Triclinic As4Se7 from first principles

This crystal was built from Bi4O7 (P-1) by replacing Bi by As, then replacing O by Se.

How was it computed?
The geometry is from r2SCAN+D3(BJ) (our DFT code, 500 eV cutoff) under symmetry constraints. Values from rVV10 (our DFT code) follow a separate relaxation.

Computing times, on virtual CPUs of a shared AMD EPYC server
Method | k-points | One run
r2SCAN+D3(BJ) (our DFT code) | 4×4×4 | 2 min on 4 CPUs
rVV10 (our DFT code) | 4×4×4 | 75 s on 4 CPUs
r2SCAN+rVV10 (VASP) | 4×4×4 | not given
HLE17 (VASP) | 4×4×4 | not given
HSE06+D3(BJ) (VASP) | 2×2×2 | not given
One run is the wall time to compute the 22-atom cell from scratch, at fixed geometry with those k-points, plus any analysis of its bands, orbitals and charges, which differs between methods.

The cell's proportions changed by 29% as it relaxed. A machine-learned potential finds that this structure, once disturbed, distorts and gains at least 39 meV per atom. The density of states is a broadened average over interpolated bands, and can be 20% or more from the value at the Fermi level itself.

What does the calculation predict?
Method | Formation energy (eV/atom) | Volume per atom (Å³) | Bulk modulus (GPa) | Density of states within 0.4 eV of E_F (states/eV per atom)
r2SCAN+D3(BJ) | 0.050 | 26.40 | n/a | 0.25
rVV10 | 0.051 | 27.57 | 23 | 0.29

It has no band gap in r2SCAN+D3(BJ), and the states at the Fermi level are mainly Se p.

What is known of its stability?
At 0 K, r2SCAN+D3(BJ) finds it unstable, with imaginary vibration at the zone centre (down to 69i cm⁻¹). In r2SCAN+D3(BJ) it is unstable against its elements.

Where are the atoms?
data_As4Se7
_symmetry_space_group_name_H-M 'P-1'
_symmetry_Int_Tables_number 2
_cell_length_a 7.854
_cell_length_b 9.089
_cell_length_c 9.126
_cell_angle_alpha 70.43
_cell_angle_beta 72.7
_cell_angle_gamma 77.34
loop_
_atom_site_label
_atom_site_fract_x
_atom_site_fract_y
_atom_site_fract_z
Se1 0.821 0.2626 0.0591
Se2 0.0679 0.5674 0.6824
Se3 0.0822 0.1566 0.6818
Se4 0.3344 0.4525 0.024
Se5 0.2581 0.0689 0.0856
Se6 0.526 0.3 0.6451
Se7 0.4785 0.1338 0.3266
As1 0 0 0
As2 0 0.5 0
As3 0.2468 0.3871 0.5533
As4 0.7201 0.0408 0.4577
As5 0.4927 0.7877 0.0748